Relaxed structures: PbGeO2

In PbGeO2 at 2 GPa, every Pb atom was replaced by Mg or Cu. Each began in the structure of PbGeO2, and the atoms and the lattice relaxed at 2 GPa within its symmetry.

MgGeO2 (Cm), at 2 GPa, relaxed in rev-vdW-DF2 (VASP):
{"group": "Cm", "cell": {"a": 4.464, "b": 4.311, "c": 9.782, "beta": 94.79}, "sites": [["Ge", "2a", 0.112, 0.5, 0.7171], ["Ge", "2a", 0.4795, 0.5, 0.0203], ["Mg", "2a", 0.022, 0, 0.468], ["Mg", "2a", 0.4846, 0, 0.2604], ["O", "2a", 0.0108, 0.5, 0.4697], ["O", "2a", 0.0162, 0, 0.6691], ["O", "2a", 0.4043, 0, 0.0599], ["O", "2a", 0.4706, 0.5, 0.2524]]}
